Relaxed structures: Cu2HgSiS2Se2

In Cu2HgSiS2Se2, a fraction x of the Se atoms was replaced by Te. Every composition used one cell of 16 atoms with 4 of these sites, and the atoms and the lattice relaxed.

Cu2HgSiS2Se2 (P1), relaxed in HSE06 (VASP):
16
Lattice="6.0083 -2.8018 0.029 3.436 2.8017 5.0174 -2.5741 -5.6075 4.992" pbc="T T T"
Cu 2.29 -0.017 1.405
S 6.463 -1.547 2.052
Si 4.72 -2.702 2.524
S 2.978 -1.546 2.995
Cu 1.149 -2.821 3.614
Se 5.427 -3.994 4.277
Hg 3.437 -5.58 5.022
Hg 3.438 0.025 5.02
Se 1.441 -3.996 5.759
Se 7.45 -1.192 5.786
Cu 5.725 -2.82 6.425
S 3.89 -1.549 7.043
Si 2.147 -2.704 7.514
S 6.413 -4.35 8.014
Cu 4.584 -5.625 8.633
Se 2.854 -3.996 9.267

Cu2HgSiS2Se2 (P1), relaxed in PBEsol (Quantum ESPRESSO):
16
Lattice="5.9121 -2.7768 0.0057 3.362 2.7768 4.9542 -2.55 -5.5533 4.9482" pbc="T T T"
Cu 2.242 -0.02 1.387
S 6.404 -1.518 2.017
Si 4.637 -2.673 2.48
S 2.87 -1.518 2.943
Cu 1.119 -2.796 3.567
Se 5.362 -3.967 4.245
Hg 3.362 -5.536 4.954
Hg 3.361 0.018 4.954
Se 1.363 -3.967 5.664
Se 7.275 -1.19 5.669
Cu 5.605 -2.796 6.341
S 3.854 -1.518 6.965
Si 2.087 -2.673 7.428
S 6.233 -4.294 7.897
Cu 4.481 -5.573 8.521
Se 2.812 -3.967 9.193

Cu4Hg2Si2S4TeSe3 (P1), relaxed in PBEsol (Quantum ESPRESSO):
16
Lattice="5.9684 -2.8147 0.0247 3.3949 2.7828 5.0133 -2.5503 -5.6118 5.0166" pbc="T T T"
Cu 2.305 0.033 1.568
S 6.435 -1.561 2.044
Si 4.667 -2.727 2.532
S 2.894 -1.577 3.027
Cu 1.104 -2.84 3.618
Se 5.396 -4.034 4.302
Hg 3.385 -5.62 5.037
Hg 3.383 -0.01 5.037
Se 1.385 -4.003 5.726
Se 7.341 -1.247 5.768
Cu 5.635 -2.85 6.4
S 3.908 -1.528 7.028
Si 2.112 -2.644 7.445
S 6.304 -4.334 7.967
Cu 4.674 -5.764 8.618
Te 2.939 -4.032 9.356

Cu4Hg2Si2S4TeSe3 (P1), relaxed in r2SCAN (VASP):
16
Lattice="6.0053 -2.8437 0.0168 3.4087 2.8108 5.047 -2.5738 -5.6717 5.0611" pbc="T T T"
Cu 2.315 0.02 1.545
S 6.454 -1.599 2.061
Si 4.69 -2.761 2.543
S 2.934 -1.605 3.032
Cu 1.109 -2.86 3.645
Se 5.412 -4.06 4.313
Hg 3.41 -5.671 5.086
Hg 3.409 -0.015 5.082
Se 1.397 -4.031 5.783
Se 7.397 -1.251 5.817
Cu 5.671 -2.868 6.448
S 3.894 -1.564 7.092
Si 2.106 -2.679 7.504
S 6.352 -4.393 8.018
Cu 4.667 -5.805 8.678
Te 2.919 -4.079 9.412

Cu2HgSiS2TeSe (P1), relaxed in PBEsol (Quantum ESPRESSO):
16
Lattice="5.9928 -2.7975 0.0165 3.451 2.87 5.1043 -2.5994 -5.6449 5.0328" pbc="T T T"
Cu 2.199 -0.107 1.462
S 6.521 -1.494 2.095
Si 4.75 -2.627 2.628
S 2.946 -1.503 3.06
Cu 1.133 -2.766 3.53
Se 5.461 -3.988 4.366
Hg 3.443 -5.625 5.024
Hg 3.472 0.032 5.051
Te 1.345 -4.014 5.77
Te 7.367 -1.156 5.814
Cu 5.622 -2.893 6.539
S 3.95 -1.482 7.156
Si 2.179 -2.615 7.688
S 6.368 -4.29 8.137
Cu 4.555 -5.552 8.607
Se 2.89 -3.977 9.426

Cu2HgSiS2TeSe (P1), relaxed in r2SCAN (VASP):
16
Lattice="6.0301 -2.8289 0.0075 3.4652 2.9033 5.1419 -2.6208 -5.703 5.073" pbc="T T T"
Cu 2.231 -0.077 1.471
S 6.534 -1.521 2.117
Si 4.784 -2.663 2.642
S 2.984 -1.542 3.062
Cu 1.13 -2.795 3.579
Se 5.47 -4.018 4.38
Hg 3.435 -5.686 5.036
Hg 3.463 0.031 5.067
Te 1.369 -4.051 5.822
Te 7.427 -1.163 5.86
Cu 5.669 -2.891 6.582
S 3.941 -1.507 7.221
Si 2.191 -2.648 7.746
S 6.421 -4.356 8.173
Cu 4.567 -5.609 8.69
Se 2.877 -4.003 9.483

Cu4Hg2Si2S4Te3Se (P1), relaxed in PBEsol (Quantum ESPRESSO):
16
Lattice="6.065 -2.8708 0.0543 3.4727 2.8348 5.1472 -2.563 -5.7154 5.119" pbc="T T T"
Cu 2.2 -0.077 1.596
S 6.554 -1.573 2.144
Si 4.738 -2.702 2.543
S 2.961 -1.578 3.074
Cu 1.237 -2.944 3.55
Te 5.598 -4.097 4.466
Hg 3.536 -5.783 5.21
Hg 3.399 -0.031 5.155
Te 1.389 -4.135 5.829
Se 7.494 -1.226 5.93
Cu 5.83 -2.844 6.729
S 3.999 -1.56 7.165
Si 2.196 -2.648 7.694
S 6.456 -4.412 8.251
Cu 4.768 -5.845 8.846
Te 2.978 -4.14 9.581

Cu4Hg2Si2S4Te3Se (P1), relaxed in r2SCAN (VASP):
16
Lattice="6.1084 -2.9008 0.0536 3.4956 2.862 5.1815 -2.5833 -5.7774 5.1593" pbc="T T T"
Cu 2.236 -0.077 1.574
S 6.579 -1.615 2.159
Si 4.769 -2.736 2.557
S 3.003 -1.611 3.078
Cu 1.234 -2.964 3.608
Te 5.621 -4.131 4.484
Hg 3.437 -0.032 5.198
Hg 3.568 -5.822 5.261
Te 1.413 -4.174 5.883
Se 7.561 -1.233 5.99
Cu 5.865 -2.884 6.76
S 3.997 -1.592 7.24
Si 2.203 -2.684 7.752
S 6.526 -4.476 8.303
Cu 4.777 -5.891 8.909
Te 2.977 -4.189 9.635

Cu2HgSiS2Te2 (P1), relaxed in HSE06 (VASP):
16
Lattice="6.1972 -2.9087 0.0885 3.5939 2.9083 5.2704 -2.6057 -5.8229 5.1872" pbc="T T T"
Cu 2.309 -0.061 1.619
S 6.673 -1.585 2.175
Si 4.893 -2.686 2.68
S 3.115 -1.583 3.187
Cu 1.289 -2.972 3.654
Te 5.7 -4.165 4.558
Hg 3.595 -5.837 5.279
Hg 3.596 -0.017 5.276
Te 1.482 -4.167 5.985
Te 7.68 -1.255 6.07
Cu 5.902 -2.973 6.892
S 4.068 -1.588 7.359
Si 2.289 -2.689 7.864
S 6.708 -4.495 8.46
Cu 4.881 -5.884 8.927
Te 3.096 -4.168 9.743

Cu2HgSiS2Te2 (P1), relaxed in PBEsol (Quantum ESPRESSO):
16
Lattice="6.1073 -2.8791 0.0639 3.5218 2.8791 5.2177 -2.5851 -5.7574 5.1532" pbc="T T T"
Cu 2.252 -0.064 1.619
S 6.63 -1.548 2.143
Si 4.815 -2.642 2.641
S 3 -1.548 3.139
Cu 1.27 -2.942 3.598
Te 5.631 -4.126 4.529
Hg 3.521 -5.807 5.217
Hg 3.521 -0.049 5.217
Te 1.414 -4.126 5.906
Te 7.521 -1.247 5.97
Cu 5.774 -2.942 6.837
S 4.044 -1.547 7.296
Si 2.23 -2.642 7.794
S 6.522 -4.427 8.356
Cu 4.792 -5.821 8.816
Te 3.045 -4.126 9.683

Cu2HgSiS2Te2 (P1), relaxed in r2SCAN (VASP):
16
Lattice="6.1537 -2.9107 0.0674 3.5511 2.9104 5.2523 -2.6023 -5.821 5.1849" pbc="T T T"
Cu 2.286 -0.055 1.605
S 6.656 -1.58 2.174
Si 4.853 -2.677 2.659
S 3.049 -1.583 3.144
Cu 1.262 -2.967 3.654
Te 5.656 -4.166 4.548
Hg 3.552 -5.857 5.248
Hg 3.552 -0.036 5.248
Te 1.448 -4.169 5.958
Te 7.602 -1.259 6.025
Cu 5.837 -2.965 6.857
S 4.053 -1.58 7.359
Si 2.251 -2.677 7.844
S 6.6 -4.494 8.397
Cu 4.814 -5.878 8.906
Te 3.054 -4.166 9.733
